Relaxed structures: Mg2Ga3AlO8

One point defect at a time was put into Mg2Ga3AlO8: O vacancy (next to 1 Al, 1 Ga and 2 Mg); Ga vacancy (6-fold site); Li interstitial. The perfect cell has 28 atoms. Its lattice was held, and the atoms relaxed.

A neutral O vacancy (next to 1 Al, 1 Ga and 2 Mg) in Mg2Ga3AlO8 (C2/m), 28-atom cell, relaxed in r2SCAN:
27
Lattice="0 -5.7676 0 -5.0198 2.8838 -0.0115 -3.2615 0 -9.5473" pbc="T T T"
Ga -8.273 0 -9.54
O -6.687 0 -8.458
O -6.577 -2.884 -8.36
O -4.173 -4.194 -8.295
O -4.173 -1.573 -8.295
Ga -3.301 0 -7.701
Al -5.139 -2.884 -7.242
Ga -6.938 0 -6.518
O -5.674 -1.592 -6.021
O -5.674 1.592 -6.021
O -3.195 0 -5.858
Ga -6.573 -2.884 -4.799
Mg -4.105 -1.416 -4.773
Mg -4.105 1.416 -4.773
O -4.953 -2.884 -3.709
O -2.456 -4.442 -3.549
O -2.456 -1.326 -3.549
O -4.819 0 -3.534
Ga -1.562 -2.884 -2.934
Al -3.3 0 -2.393
Ga -5.038 -2.884 -1.856
O -4.141 -1.333 -1.251
O -4.141 1.333 -1.251
O -1.778 0 -1.25
O -1.602 -2.884 -1.08
Mg -2.528 -1.43 -0.013
Mg -2.528 1.43 -0.013

A neutral O vacancy (next to 1 Al, 1 Ga and 2 Mg) in Mg2Ga3AlO8 (C2/m), 28-atom cell, relaxed in PBEsol:
27
Lattice="0 -5.7788 0 -5.03 2.8894 -0.0107 -3.2665 0 -9.5762" pbc="T T T"
Ga -8.287 0 -9.569
O -6.698 0 -8.486
O -6.585 -2.889 -8.388
O -4.179 -4.203 -8.316
O -4.179 -1.576 -8.316
Ga -3.299 0 -7.723
Al -5.144 -2.889 -7.259
Ga -6.958 0 -6.539
O -5.687 -1.593 -6.038
O -5.687 1.593 -6.038
O -3.204 0 -5.874
Ga -6.587 -2.889 -4.813
Mg -4.115 -1.42 -4.787
Mg -4.115 1.42 -4.787
O -4.962 -2.889 -3.72
O -2.462 -4.449 -3.562
O -2.462 -1.33 -3.562
O -4.828 0 -3.545
Ga -1.561 -2.889 -2.941
Al -3.307 0 -2.4
Ga -5.05 -2.889 -1.863
O -4.148 -1.337 -1.256
O -1.783 0 -1.253
O -4.148 1.337 -1.256
O -1.605 -2.889 -1.081
Mg -2.532 -1.433 -0.013
Mg -2.532 1.433 -0.013

A neutral Ga vacancy (6-fold site) in Mg2Ga3AlO8 (C2/m), 28-atom cell, spin-polarized, relaxed in r2SCAN:
{"group": "C2/m", "cell": {"a": 10.04, "b": 5.768, "c": 10.089, "beta": 108.99}, "sites": [["Al", "4i", 0.248, 0.5, 0.2484], ["Ga", "2c", 0, 0, 0.5], ["Ga", "4i", 0.0574, 0, 0.1952], ["Ga", "4i", 0.0582, 0.5, 0.6825], ["Mg", "4e", 0.25, 0.25, 0], ["Mg", "4f", 0.25, 0.25, 0.5], ["O", "4i", 0.1239, 0, 0.3881], ["O", "4i", 0.1354, 0.5, 0.3688], ["O", "4i", 0.1365, 0, 0.8685], ["O", "4i", 0.1436, 0.5, 0.8731], ["O", "8j", 0.1276, 0.2298, 0.6248], ["O", "8j", 0.1413, 0.2547, 0.1386]]}

A neutral Ga vacancy (6-fold site) in Mg2Ga3AlO8 (C2/m), 28-atom cell, spin-polarized, relaxed in PBEsol:
{"group": "C2/m", "cell": {"a": 10.06, "b": 5.779, "c": 10.118, "beta": 108.96}, "sites": [["Al", "4i", 0.2485, 0.5, 0.2489], ["Ga", "2c", 0, 0, 0.5], ["Ga", "4i", 0.0589, 0.5, 0.6838], ["Ga", "4i", 0.059, 0, 0.1956], ["Mg", "4e", 0.25, 0.25, 0], ["Mg", "4f", 0.25, 0.25, 0.5], ["O", "4i", 0.1244, 0, 0.3884], ["O", "4i", 0.1352, 0.5, 0.369], ["O", "4i", 0.1354, 0, 0.8681], ["O", "4i", 0.1459, 0.5, 0.8727], ["O", "8j", 0.1276, 0.2294, 0.6246], ["O", "8j", 0.1422, 0.2556, 0.1395]]}

A neutral Li interstitial in Mg2Ga3AlO8 (C2/m), 28-atom cell, relaxed in r2SCAN:
29
Lattice="0 -5.7676 0 -5.0198 2.8838 -0.0115 -3.2615 0 -9.5473" pbc="T T T"
Mg -5.69 -4.362 -9.541
Mg -5.69 -1.397 -9.541
Ga -8.26 0.005 -9.548
O -6.642 0.005 -8.486
O -4.113 -4.223 -8.308
O -6.509 -2.879 -8.301
O -4.113 -1.535 -8.308
Ga -3.293 0.005 -7.528
Al -4.965 -2.879 -7.155
Ga -6.698 0.005 -6.633
O -3.442 -2.879 -6.033
O -5.796 -1.548 -6.033
O -5.796 1.557 -6.033
O -3.285 0.005 -5.753
Mg -4.165 -1.435 -4.776
Ga -1.663 0.005 -4.791
Mg -4.165 1.444 -4.776
O -5.063 -2.879 -3.836
O -2.531 -4.436 -3.532
O -2.531 -1.323 -3.532
O -4.883 0.005 -3.496
Ga -1.645 -2.879 -2.912
Al -3.36 0.005 -2.392
Ga -5.161 -2.879 -2.072
O -1.822 0.005 -1.273
O -4.155 -1.382 -1.214
O -4.155 1.391 -1.214
O -1.609 -2.879 -1.051
Li -4.383 -2.879 -0.093

A neutral Li interstitial in Mg2Ga3AlO8 (C2/m), 28-atom cell, relaxed in PBEsol:
29
Lattice="0 -5.7788 0 -5.03 2.8894 -0.0107 -3.2665 0 -9.5762" pbc="T T T"
Mg -5.702 -4.368 -9.57
Mg -5.702 -1.402 -9.57
Ga -8.275 0.005 -9.578
O -6.654 0.005 -8.516
O -4.12 -4.234 -8.333
O -6.523 -2.885 -8.327
O -4.12 -1.535 -8.333
Ga -3.294 0.005 -7.542
Al -4.973 -2.885 -7.178
Ga -6.712 0.005 -6.657
O -3.448 -2.885 -6.051
O -5.806 -1.55 -6.052
O -5.806 1.56 -6.052
O -3.291 0.005 -5.764
Mg -4.171 -1.438 -4.79
Ga -1.663 0.005 -4.805
Mg -4.17 1.447 -4.79
O -5.067 -2.885 -3.849
O -2.533 -4.444 -3.541
O -2.533 -1.326 -3.541
O -4.889 0.005 -3.508
Ga -1.642 -2.885 -2.918
Al -3.366 0.005 -2.398
Ga -5.173 -2.885 -2.082
O -1.824 0.005 -1.275
O -4.163 -1.389 -1.222
O -4.163 1.399 -1.222
O -1.613 -2.885 -1.053
Li -4.417 -2.885 -0.085
